Crystal record: CoNiSn2 (Pnnm)

This crystal was modelled from CoNiSi2 (Pmn21; itself made from NiSi by substitution) by replacing Si by Sn.

PBE: plane-wave DFT (VASP), gave the structure
PET-OMat-S: machine-learned potential, relaxed for itself

Computing times, on virtual CPUs of a shared server
Method | k-points | One run
PBE (VASP) | 12×7×7 | 2.4 min on 6 CPUs
r2SCAN (VASP) | 12×7×7 | 5.4 min on 8 CPUs
PET-OMat-S | n/a | under 1 s on 1 CPU
One run is the wall time to compute the 8-atom cell from scratch, at fixed geometry with those k-points, plus any analysis of its bands, orbitals and charges, which differs between methods.

The cell's proportions changed by 25% as it relaxed. The density of states is a broadened average over interpolated bands, and can be 20% or more from the value at the Fermi level itself. The properties listed below are for a state with no moment on Co or Ni.

{"space_group": "Pnnm (No. 58)", "abc_angstrom": [5.167, 6.879, 3.912], "angles": [90, 90, 90], "sites": [["Sn", "4g", 0.7537, 0.1698, 0], ["Co", "2b", 0, 0, 0.5], ["Ni", "2c", 0, 0.5, 0]]}

At 0 K, PET-OMat-S finds no imaginary vibration in a supercell of 64 atoms.

Method | Formation energy (eV/atom) | Volume per atom (Å³) | Bulk modulus (GPa) | Density of states at E_F (states/eV per atom)
PBE | −0.134 | 17.38 | n/a | 0.61
PET-OMat-S | −0.137 | 17.34 | 112 | n/a

It has no band gap in PBE, and the states at the Fermi level are mainly Co d and Ni d.